Relaxed structures: Mn2Fe4Co

Films of Mn2Fe4Co with (11-20) faces were cut to different thicknesses. Each has the bulk's composition, and bare surfaces. The in-plane lattice was held at the bulk's, and all atoms relaxed.

Mn2Fe4Co (R3m), spin-polarized, relaxed in PBEsol (doubtful):
{"group": "R3m", "cell": {"a": 2.429, "c": 41.824}, "sites": [["Co", "3a", 0, 0, 0.1429], ["Fe", "3a", 0, 0, 0.4279], ["Fe", "3a", 0, 0, 0.5719], ["Fe", "3a", 0, 0, 0.8575], ["Fe", "3a", 0, 0, 0.9999], ["Mn", "3a", 0, 0, 0.2856], ["Mn", "3a", 0, 0, 0.7144]]}

The (11-20) surface of Mn2Fe4Co (R3m), 3.6 Å film, spin-polarized, relaxed in r2SCAN:
21
Lattice="14.5648 -0.0587 0 -0.4544 4.5218 0 0 0 15.4279" pbc="T T F"
Mn 2.025 0.847 6.291
Mn 12.071 3.647 6.288
Fe 10.181 0.497 6.486
Fe 14.321 2.189 6.511
Fe 6.023 2.752 6.518
Fe 3.915 3.967 6.513
Co 8.137 1.684 6.623
Fe 14.559 -0.056 7.714
Fe 6.282 0.534 7.714
Mn 12.247 1.375 7.714
Fe 4.03 1.688 7.714
Fe 10.056 2.815 7.714
Mn 1.822 3.086 7.714
Co 7.893 3.904 7.714
Co 8.137 1.684 8.804
Fe 10.181 0.497 8.942
Fe 14.321 2.189 8.917
Fe 6.023 2.752 8.91
Fe 3.915 3.967 8.915
Mn 2.025 0.847 9.137
Mn 12.071 3.647 9.14

The (11-20) surface of Mn2Fe4Co (R3m), 3.6 Å film, spin-polarized, relaxed in PBEsol (doubtful):
21
Lattice="14.009 -0.0014 0 -0.4206 4.1856 0 0 0 15.4279" pbc="T T F"
Mn 1.838 0.843 6.353
Mn 11.743 3.431 6.355
Fe 9.873 0.212 6.55
Fe 5.687 2.455 6.453
Fe 3.743 4.106 6.494
Co 7.866 1.422 6.583
Fe -0.188 2.171 6.593
Fe -0.004 0.069 7.714
Fe 6.02 0.447 7.714
Mn 11.878 1.303 7.714
Fe 3.754 1.922 7.714
Fe 9.791 2.348 7.714
Mn 1.747 3.022 7.714
Co 7.565 3.454 7.714
Co 7.866 1.422 8.845
Fe -0.188 2.171 8.835
Fe 9.873 0.212 8.878
Fe 3.743 4.106 8.934
Fe 5.687 2.455 8.975
Mn 1.838 0.843 9.075
Mn 11.743 3.431 9.073

The (11-20) surface of Mn2Fe4Co (R3m), 4.9 Å film, spin-polarized, relaxed in r2SCAN:
28
Lattice="14.5648 -0.0587 0 -0.4544 4.5218 0 0 0 16.6418" pbc="T T F"
Mn 2.027 0.9 6.172
Mn 12.056 3.571 6.185
Fe 10.106 0.424 6.418
Fe 6.065 2.774 6.379
Fe 14.329 2.217 6.486
Fe 3.947 4.061 6.493
Co 8.119 1.656 6.687
Fe 14.551 -0.046 7.64
Fe 4.084 1.756 7.606
Co 7.891 3.87 7.602
Fe 6.269 0.54 7.669
Mn 12.254 1.339 7.655
Fe 10.027 2.717 7.66
Mn 1.84 3.141 7.666
Fe 10.254 0.456 8.982
Mn 2.067 0.88 8.975
Co 8.118 1.609 9.04
Fe 14.324 2.215 9.002
Fe 6.042 2.801 8.973
Mn 12.027 3.6 8.986
Fe 3.857 4.017 9.036
Co 7.892 3.916 9.954
Fe 4.174 1.8 10.149
Fe 14.556 -0.044 10.155
Fe 9.879 2.685 10.223
Fe 6.293 0.513 10.263
Mn 12.283 1.311 10.457
Mn 1.8 3.161 10.47

The (11-20) surface of Mn2Fe4Co (R3m), 4.9 Å film, spin-polarized, relaxed in PBEsol (doubtful):
28
Lattice="14.009 -0.0014 0 -0.4206 4.1856 0 0 0 16.6418" pbc="T T F"
Fe 5.709 2.428 6.339
Fe 4.141 0.009 6.381
Fe 9.86 0.213 6.465
Mn 1.905 1.023 6.495
Mn 11.662 3.295 6.53
Co 7.807 1.326 6.611
Fe -0.191 2.213 6.605
Mn 11.887 1.178 7.604
Mn 1.749 3.177 7.604
Co 7.644 3.385 7.634
Fe 5.97 0.338 7.664
Fe 3.837 2.065 7.653
Fe 9.754 2.258 7.718
Fe 0.006 0.106 7.769
Fe 9.965 0.165 8.924
Fe -0.205 2.198 8.873
Mn 1.959 1.084 9.038
Co 7.854 1.292 9.008
Fe 5.76 2.431 8.978
Mn 11.677 3.271 9.038
Fe 3.627 4.157 8.989
Fe 0.019 0.12 10.037
Co 7.597 3.419 10.03
Mn 11.872 1.202 10.112
Mn 1.695 3.116 10.147
Fe 9.649 2.306 10.177
Fe 5.919 0.336 10.303
Fe 3.931 2.101 10.261

The (11-20) surface of Mn2Fe4Co (R3m), 6.1 Å film, spin-polarized, relaxed in r2SCAN:
35
Lattice="14.5648 -0.0587 0 -0.4544 4.5218 0 0 0 17.8558" pbc="T T F"
Mn 2.049 0.916 6.111
Mn 12.046 3.586 6.12
Fe 6.047 2.787 6.335
Fe 10.08 0.353 6.382
Fe 14.321 2.207 6.433
Fe 3.954 4.089 6.406
Co 8.144 1.707 6.628
Fe 0 0.017 7.608
Fe 6.272 0.552 7.607
Mn 12.217 1.307 7.552
Fe 4.092 1.774 7.557
Fe 10.035 2.698 7.617
Mn 1.849 3.157 7.559
Co 7.861 3.871 7.636
Fe 10.229 0.408 8.928
Mn 2.083 0.902 8.928
Co 8.136 1.602 8.928
Fe 14.332 2.205 8.928
Fe 6.027 2.797 8.928
Mn 12.056 3.582 8.928
Fe 3.875 4.015 8.928
Fe 0 0.017 10.248
Fe 6.272 0.552 10.249
Fe 10.035 2.698 10.238
Co 7.861 3.871 10.219
Mn 12.217 1.307 10.304
Fe 4.092 1.774 10.299
Mn 1.849 3.157 10.296
Co 8.144 1.707 11.227
Fe 14.321 2.207 11.423
Fe 10.08 0.353 11.474
Fe 6.047 2.787 11.521
Fe 3.954 4.089 11.45
Mn 2.049 0.916 11.745
Mn 12.046 3.586 11.736

The (11-20) surface of Mn2Fe4Co (R3m), 6.1 Å film, spin-polarized, relaxed in PBEsol (doubtful):
35
Lattice="14.009 -0.0014 0 -0.4206 4.1856 0 0 0 17.8558" pbc="T T F"
Fe 5.725 2.514 6.349
Mn 1.862 0.854 6.449
Fe 3.698 4.049 6.437
Fe 9.892 0.295 6.5
Mn 11.695 3.346 6.451
Co 7.84 1.448 6.568
Fe -0.183 2.164 6.59
Fe 5.993 0.45 7.632
Fe 3.808 1.91 7.637
Fe 14 0.048 7.749
Mn 11.888 1.237 7.67
Fe 9.755 2.373 7.699
Mn 1.717 3.02 7.688
Co 7.633 3.496 7.675
Fe 9.998 0.279 8.928
Mn 1.922 0.938 8.928
Co 7.88 1.419 8.928
Fe -0.211 2.143 8.928
Fe 5.727 2.511 8.928
Mn 11.662 3.315 8.928
Fe 3.59 4.024 8.928
Fe 14 0.048 10.107
Fe 5.993 0.45 10.224
Mn 11.888 1.237 10.185
Fe 3.808 1.91 10.219
Fe 9.755 2.373 10.157
Mn 1.717 3.02 10.168
Co 7.633 3.496 10.181
Co 7.84 1.448 11.287
Fe -0.183 2.164 11.265
Fe 9.892 0.295 11.355
Mn 1.862 0.854 11.407
Mn 11.695 3.346 11.404
Fe 3.698 4.049 11.419
Fe 5.725 2.514 11.507
